Relaxed structures: YSeH

A uniaxial stress strained YSeH along [11-20]. Positive strain is tensile. Indices refer to the conventional cell of the ordered crystal (P-6m2). The atoms and the rest of the lattice relaxed, so that the only stress is the imposed one.

YSeH (P-6m2), relaxed in LDA (VASP):
{"group": "P-6m2", "cell": {"a": 3.767, "c": 3.818}, "sites": [["H", "1a", 0, 0, 0], ["Se", "1d", "1/3", "2/3", 0.5], ["Y", "1e", "2/3", "1/3", 0]]}

YSeH (P-6m2), relaxed in r2SCAN+rVV10 (VASP):
{"group": "P-6m2", "cell": {"a": 3.827, "c": 3.906}, "sites": [["H", "1a", 0, 0, 0], ["Se", "1d", "1/3", "2/3", 0.5], ["Y", "1e", "2/3", "1/3", 0]]}

YSeH (P-6m2), -2.4% uniaxial strain along [11-20], relaxed in PBEsol (GPAW):
{"group": "Amm2", "cell": {"a": 3.86, "b": 3.698, "c": 6.602}, "sites": [["H", "2a", 0, 0, 0.6682], ["Se", "2b", 0.5, 0, 0.3321], ["Y", "2a", 0, 0, 0.9997]]}

YSeH (P-6m2), -2.4% uniaxial strain along [11-20], relaxed in LDA (VASP):
{"group": "Amm2", "cell": {"a": 3.834, "b": 3.676, "c": 6.563}, "sites": [["H", "2a", 0, 0, 0.6683], ["Se", "2b", 0.5, 0, 0.332], ["Y", "2a", 0, 0, 0.9997]]}

YSeH (P-6m2), -2.4% uniaxial strain along [11-20], relaxed in r2SCAN+rVV10 (VASP):
{"group": "Amm2", "cell": {"a": 3.92, "b": 3.735, "c": 6.67}, "sites": [["H", "2a", 0, 0, 0.6676], ["Se", "2b", 0.5, 0, 0.3326], ["Y", "2a", 0, 0, 0.9998]]}

YSeH (P-6m2), -1.2% uniaxial strain along [11-20], relaxed in PBEsol (GPAW):
{"group": "Amm2", "cell": {"a": 3.853, "b": 3.744, "c": 6.582}, "sites": [["H", "2a", 0, 0, 0.6674], ["Se", "2b", 0.5, 0, 0.3327], ["Y", "2a", 0, 0, 0.9999]]}

YSeH (P-6m2), -1.2% uniaxial strain along [11-20], relaxed in LDA (VASP):
{"group": "Amm2", "cell": {"a": 3.826, "b": 3.721, "c": 6.543}, "sites": [["H", "2a", 0, 0, 0.6675], ["Se", "2b", 0.5, 0, 0.3327], ["Y", "2a", 0, 0, 0.9999]]}

YSeH (P-6m2), -1.2% uniaxial strain along [11-20], relaxed in r2SCAN+rVV10 (VASP):
{"group": "Amm2", "cell": {"a": 3.912, "b": 3.781, "c": 6.649}, "sites": [["H", "2a", 0, 0, 0.6671], ["Se", "2b", 0.5, 0, 0.333], ["Y", "2a", 0, 0, 0.9999]]}

YSeH (P-6m2), +1.2% uniaxial strain along [11-20], relaxed in PBEsol (GPAW):
{"group": "Amm2", "cell": {"a": 3.839, "b": 3.834, "c": 6.544}, "sites": [["H", "2a", 0, 0, 0.334], ["Se", "2b", 0.5, 0, 0.6661], ["Y", "2a", 0, 0, 0.9999]]}

YSeH (P-6m2), +1.2% uniaxial strain along [11-20], relaxed in LDA (VASP):
{"group": "Amm2", "cell": {"a": 3.811, "b": 3.812, "c": 6.505}, "sites": [["H", "2a", 0, 0, 0.3341], ["Se", "2b", 0.5, 0, 0.666], ["Y", "2a", 0, 0, 0.9999]]}

YSeH (P-6m2), +1.2% uniaxial strain along [11-20], relaxed in r2SCAN+rVV10 (VASP):
{"group": "Amm2", "cell": {"a": 3.899, "b": 3.873, "c": 6.61}, "sites": [["H", "2a", 0, 0, 0.3337], ["Se", "2b", 0.5, 0, 0.6664], ["Y", "2a", 0, 0, 0]]}

YSeH (P-6m2), +2.4% uniaxial strain along [11-20], relaxed in LDA (VASP):
{"group": "Amm2", "cell": {"a": 3.804, "b": 3.857, "c": 6.487}, "sites": [["H", "2a", 0, 0, 0.3347], ["Se", "2b", 0.5, 0, 0.6655], ["Y", "2a", 0, 0, 0.9998]]}

YSeH (P-6m2), +2.4% uniaxial strain along [11-20], relaxed in r2SCAN+rVV10 (VASP):
{"group": "Amm2", "cell": {"a": 3.893, "b": 3.919, "c": 6.59}, "sites": [["H", "2a", 0, 0, 0.334], ["Se", "2b", 0.5, 0, 0.6661], ["Y", "2a", 0, 0, 0.9999]]}

YSeH (P-6m2), +2.4% uniaxial strain along [11-20], other dimensions held, relaxed in LDA (VASP):
{"group": "Amm2", "cell": {"a": 3.819, "b": 3.857, "c": 6.524}, "sites": [["H", "2a", 0, 0, 0.3344], ["Se", "2b", 0.5, 0, 0.6658], ["Y", "2a", 0, 0, 0.9998]]}

YSeH (P-6m2), +2.4% uniaxial strain along [11-20], other dimensions held, relaxed in r2SCAN+rVV10 (VASP):
{"group": "Amm2", "cell": {"a": 3.906, "b": 3.919, "c": 6.629}, "sites": [["H", "2a", 0, 0, 0.3338], ["Se", "2b", 0.5, 0, 0.6663], ["Y", "2a", 0, 0, 0]]}
